Crystal record: V4Mo3 (R-3m)

The starting structure is a calculated one from the Alexandria database (agm005533753).

r2SCAN: meta-GGA DFT (our DFT code), gave the structure
HSE06: hybrid DFT (our DFT code), at the r2SCAN geometry
PBEsol: plane-wave DFT (our DFT code), relaxed for itself
PET-OMAD-S: machine-learned potential, relaxed for itself

Computing times, on virtual CPUs of a shared AMD EPYC server
Method | k-points | One run
r2SCAN (our DFT code) | 11×11×11 | 65 s on 1 CPU
r2SCAN (VASP) | 11×11×11 | not given
PBEsol (our DFT code) | 11×11×11 | 48 s on 1 CPU
rMS-RPBEl (VASP) | 11×11×11 | not given
r2SCAN+SOC (our DFT code) | 11×11×11 | 99 s on 2 CPUs
HSE06 (our DFT code) | 10×10×10 | 52 s on 12 CPUs
PET-OMAD-S | n/a | under 1 s on 1 CPU
One run is the wall time to compute the 7-atom cell from scratch, at fixed geometry with those k-points, plus any analysis of its bands, orbitals and charges, which differs between methods.

HSE06 tends to make a metal's bands too wide and its moments too large, so a GGA is often nearer to measurement. The density of states is a broadened average over interpolated bands, and can be 20% or more from the value at the Fermi level itself.

The crystal is trigonal (R-3m). Its primitive cell in fractional coordinates:
a, b, c = 4.288, 4.288, 6.701 Å; α, β, γ = 90°, 108.66°, 120°
V 0.282 0.141 0.423
V 0.718 0.859 0.577
V 0.5713 0.2857 0.857
V 0.4287 0.7143 0.143
Mo 0 0 0
Mo 0.86 0.43 0.2899
Mo 0.14 0.57 0.7101

Formation energy (eV/atom): r2SCAN gives −0.124, PBEsol gives −0.121, PET-OMAD-S gives −0.125
Volume per atom (Å³): r2SCAN gives 14.16, PBEsol gives 13.87, PET-OMAD-S gives 13.89
Bulk modulus (GPa): PBEsol gives 233, PET-OMAD-S gives 205
Density of states at E_F (states/eV per atom): r2SCAN gives 0.87, HSE06 gives 0.73, PBEsol gives 0.85
Shear modulus (GPa): PBEsol gives 69, PET-OMAD-S gives 47
Debye temperature from elasticity (K): PBEsol gives 399, PET-OMAD-S gives 333
Highest phonon at Γ (cm⁻¹): PBEsol gives 288, PET-OMAD-S gives 282

It has no band gap in r2SCAN, and the states at the Fermi level are mainly V d and Mo d. It has none in HSE06 either.

At 0 K, PBEsol finds no imaginary vibration at the zone centre.